Relaxed structures: MnFePtCo

A uniaxial stress strained MnFePtCo along [100]. Positive strain is tensile. Indices refer to the conventional cell of the ordered crystal (Imm2). On the tetragonal axes of the simpler crystal in which Mn and Co aren't told apart, [100] is of the type <100>. The atoms and the rest of the lattice relaxed, so that the only stress is the imposed one.

MnFePtCo (Imm2), spin-polarized, relaxed in HSE12s (doubtful: it relaxed to a cell whose proportions differ from the given one's by over 8%):
{"group": "Imm2", "cell": {"a": 3.442, "b": 4.044, "c": 8.474}, "sites": [["Co", "2b", 0, 0.5, 0.2525], ["Fe", "2a", 0, 0, 0.5108], ["Mn", "2b", 0, 0.5, 0.7459], ["Pt", "2a", 0, 0, 0.9909]]}

MnFePtCo (Imm2), -1.2% uniaxial strain along [100], spin-polarized, relaxed in PBEsol:
{"group": "Imm2", "cell": {"a": 3.541, "b": 3.65, "c": 7.311}, "sites": [["Co", "2b", 0, 0.5, 0.2464], ["Fe", "2a", 0, 0, 0.5037], ["Mn", "2b", 0, 0.5, 0.7493], ["Pt", "2a", 0, 0, 0.0006]]}

MnFePtCo (Imm2), -1.2% uniaxial strain along [100], spin-polarized, relaxed in HSE12s (doubtful: it relaxed to a cell whose proportions differ from the given one's by over 8%):
{"group": "Imm2", "cell": {"a": 3.527, "b": 3.934, "c": 8.455}, "sites": [["Co", "2b", 0, 0.5, 0.2531], ["Fe", "2a", 0, 0, 0.5096], ["Mn", "2b", 0, 0.5, 0.7464], ["Pt", "2a", 0, 0, 0.9909]]}

MnFePtCo (Imm2), -1.2% uniaxial strain along [100], spin-polarized, relaxed in HSE06 (doubtful: it relaxed to a cell whose proportions differ from the given one's by over 8%):
{"group": "Imm2", "cell": {"a": 3.497, "b": 3.896, "c": 8.26}, "sites": [["Co", "2b", 0, 0.5, 0.2489], ["Fe", "2a", 0, 0, 0.5081], ["Mn", "2b", 0, 0.5, 0.7488], ["Pt", "2a", 0, 0, 0.9942]]}

MnFePtCo (Imm2), -2.4% uniaxial strain along [100], spin-polarized, relaxed in PBEsol:
{"group": "Imm2", "cell": {"a": 3.498, "b": 3.67, "c": 7.337}, "sites": [["Co", "2b", 0, 0.5, 0.2454], ["Fe", "2a", 0, 0, 0.5038], ["Mn", "2b", 0, 0.5, 0.7502], ["Pt", "2a", 0, 0, 0.0005]]}

MnFePtCo (Imm2), -2.4% uniaxial strain along [100], spin-polarized, relaxed in HSE12s (doubtful: it relaxed to a cell whose proportions differ from the given one's by over 8%):
{"group": "Imm2", "cell": {"a": 3.561, "b": 3.886, "c": 8.453}, "sites": [["Co", "2b", 0, 0.5, 0.2531], ["Fe", "2a", 0, 0, 0.509], ["Mn", "2b", 0, 0.5, 0.7468], ["Pt", "2a", 0, 0, 0.9911]]}

MnFePtCo (Imm2), -2.4% uniaxial strain along [100], spin-polarized, relaxed in HSE06 (doubtful: it relaxed to a cell whose proportions differ from the given one's by over 8%):
{"group": "Imm2", "cell": {"a": 3.532, "b": 3.848, "c": 8.261}, "sites": [["Co", "2b", 0, 0.5, 0.2494], ["Fe", "2a", 0, 0, 0.5076], ["Mn", "2b", 0, 0.5, 0.7488], ["Pt", "2a", 0, 0, 0.9943]]}

MnFePtCo (Imm2), -3.6% uniaxial strain along [100], spin-polarized, relaxed in PBEsol:
{"group": "Imm2", "cell": {"a": 3.455, "b": 3.691, "c": 7.369}, "sites": [["Co", "2b", 0, 0.5, 0.2446], ["Fe", "2a", 0, 0, 0.5038], ["Mn", "2b", 0, 0.5, 0.7513], ["Pt", "2a", 0, 0, 0.0004]]}

MnFePtCo (Imm2), -3.6% uniaxial strain along [100], spin-polarized, relaxed in HSE12s (doubtful: it relaxed to a cell whose proportions differ from the given one's by over 8%):
{"group": "Imm2", "cell": {"a": 3.596, "b": 3.838, "c": 8.457}, "sites": [["Co", "2b", 0, 0.5, 0.2534], ["Fe", "2a", 0, 0, 0.5084], ["Mn", "2b", 0, 0.5, 0.747], ["Pt", "2a", 0, 0, 0.9911]]}

MnFePtCo (Imm2), -3.6% uniaxial strain along [100], spin-polarized, relaxed in HSE06 (doubtful: it relaxed to a cell whose proportions differ from the given one's by over 8%):
{"group": "Imm2", "cell": {"a": 3.565, "b": 3.801, "c": 8.267}, "sites": [["Co", "2b", 0, 0.5, 0.2499], ["Fe", "2a", 0, 0, 0.507], ["Mn", "2b", 0, 0.5, 0.7487], ["Pt", "2a", 0, 0, 0.9944]]}

MnFePtCo (Imm2), -3.6% uniaxial strain along [100], other dimensions held, spin-polarized, relaxed in PBEsol:
{"group": "Imm2", "cell": {"a": 3.455, "b": 3.631, "c": 7.29}, "sites": [["Co", "2b", 0, 0.5, 0.2456], ["Fe", "2a", 0, 0, 0.503], ["Mn", "2b", 0, 0.5, 0.7509], ["Pt", "2a", 0, 0, 0.0004]]}

MnFePtCo (Imm2), -3.6% uniaxial strain along [100], other dimensions held, spin-polarized, relaxed in HSE12s (doubtful: it relaxed to a cell whose proportions differ from the given one's by over 8%):
{"group": "Imm2", "cell": {"a": 3.656, "b": 3.838, "c": 8.214}, "sites": [["Co", "2b", 0, 0.5, 0.2531], ["Fe", "2a", 0, 0, 0.5078], ["Mn", "2b", 0, 0.5, 0.7475], ["Pt", "2a", 0, 0, 0.9916]]}

MnFePtCo (Imm2), -3.6% uniaxial strain along [100], other dimensions held, spin-polarized, relaxed in HSE06 (doubtful: it relaxed to a cell whose proportions differ from the given one's by over 8%):
{"group": "Imm2", "cell": {"a": 3.598, "b": 3.801, "c": 8.079}, "sites": [["Co", "2b", 0, 0.5, 0.2502], ["Fe", "2a", 0, 0, 0.5064], ["Mn", "2b", 0, 0.5, 0.7489], ["Pt", "2a", 0, 0, 0.9945]]}
